Cubic ReFeCoGe from first principles

This crystal was built from CrFeCoGe (F-43m) by replacing Cr by Re.

The geometry is from r2SCAN (our DFT code, 500 eV cutoff) under symmetry constraints. Single-point runs followed with the hybrid HSE06 (VASP). Values from PBEsol (our DFT code) follow a separate relaxation.

Computing times, on virtual CPUs of a shared AMD EPYC server
Method | k-points | One run
r2SCAN (our DFT code) | 11×11×11 | 60 s on 1 CPU
r2SCAN (GPAW) | 11×11×11 | not given
PBEsol (our DFT code) | 11×11×11 | 39 s on 1 CPU
TM (VASP) | 11×11×11 | not given
r2SCAN+rVV10 (our DFT code) | 11×11×11 | 2.5 min on 1 CPU
HISS (our DFT code) | 9×9×9 | 52 s on 8 CPUs
HSE06 (VASP) | 10×10×10 | not given
PBEsol+DMFT (w2dynamics) | 18×18×18 | not given
One run is the wall time to compute the 4-atom cell from scratch, at fixed geometry with those k-points, plus any analysis of its bands, orbitals and charges, which differs between methods. HSE06 (VASP) takes its exact exchange from every second k-point along each axis. DMFT's k-points and times are for primitive cells, which can have fewer atoms, and one run covers its bands and all the iterations of its loop.

A machine-learned potential finds that this structure, once disturbed, distorts and gains at least 74 meV per atom. r2SCAN tends to overstate a metal's moments. HSE06 tends to make a metal's bands too wide and its moments too large, so a GGA is often nearer to measurement. The density of states is a broadened average over interpolated bands, and can be 20% or more from the value at the Fermi level itself. Bulk ReFeCoGe was computed with parallel spins. At its relaxed geometry under PBEsol, one antiparallel start ends about 45 meV per magnetic atom higher, and no other order was tried.

Cubic, F-43m (No. 216), with a = 5.842 Å
Re 4a (0, 0, 0)
Fe 4c (1/4, 1/4, 1/4)
Co 4d (1/4, 1/4, 3/4)
Ge 4b (0, 0, 1/2)

Property | r2SCAN | HSE06 | PBEsol
Formation energy (eV/atom) | 0.228 | n/a | 0.163
Spin moment per atom (μB) | 0.98 | 1.00 | 0.87
Volume per atom (Å³) | 12.46 | n/a | 12.25
Bulk modulus (GPa) | 247 | n/a | 253
Density of states at E_F (states/eV per atom) | 0.41 | 0.25 | 0.92

It has no band gap in r2SCAN, and the states at the Fermi level are mainly Re d and Fe d. It has none in HISS or HSE06 either. LDA in the program GPAW disagrees on the density of states at E_F, giving 1.37 states/eV per atom. The hybrid HSE06 in our DFT code has no result, as its electronic state failed the program's own checks. Dynamical mean-field theory (PBEsol+DMFT in w2dynamics; U = 7.3 eV and J = 0.88 eV on Co d; U = 6.6 eV and J = 0.82 eV on Fe d) describes the paramagnet at 600 K. Such results depend on U and J. The paramagnet is a bad metal, in which d electrons of Fe scatter too strongly to form quasiparticles, so it has no mass enhancement. It has unscreened d moments of up to 1.4 μB.

At 0 K, the hybrid HISS in our DFT code finds no imaginary vibration at the zone centre, though the machine-learned potential MACE-MPA-0 finds it unstable against strain. In r2SCAN it is unstable against its elements.